Relaxed structures: HfZr2TiO8

Hydrostatic pressure was applied to HfZr2TiO8. The atoms and the lattice relaxed at each pressure.

HfZr2TiO8 (P-4m2), at 4 GPa, relaxed in PBE:
{"group": "P-4m2", "cell": {"a": 3.546, "c": 10.407}, "sites": [["Hf", "1d", 0, 0, 0.5], ["O", "2g", 0, 0.5, 0.1495], ["O", "2g", 0, 0.5, 0.4021], ["O", "2g", 0, 0.5, 0.6551], ["O", "2g", 0, 0.5, 0.914], ["Ti", "1a", 0, 0, 0], ["Zr", "2f", 0.5, 0.5, 0.2461]]}

HfZr2TiO8 (P-4m2), at 8 GPa, relaxed in PBE:
{"group": "P-4m2", "cell": {"a": 3.528, "c": 10.294}, "sites": [["Hf", "1d", 0, 0, 0.5], ["O", "2g", 0, 0.5, 0.1471], ["O", "2g", 0, 0.5, 0.4], ["O", "2g", 0, 0.5, 0.6532], ["O", "2g", 0, 0.5, 0.9119], ["Ti", "1a", 0, 0, 0], ["Zr", "2f", 0.5, 0.5, 0.2459]]}

HfZr2TiO8 (P-4m2), at 16 GPa, relaxed in PBE:
{"group": "P-4m2", "cell": {"a": 3.496, "c": 10.117}, "sites": [["Hf", "1d", 0, 0, 0.5], ["O", "2g", 0, 0.5, 0.1432], ["O", "2g", 0, 0.5, 0.3964], ["O", "2g", 0, 0.5, 0.6499], ["O", "2g", 0, 0.5, 0.9084], ["Ti", "1a", 0, 0, 0], ["Zr", "2f", 0.5, 0.5, 0.2456]]}
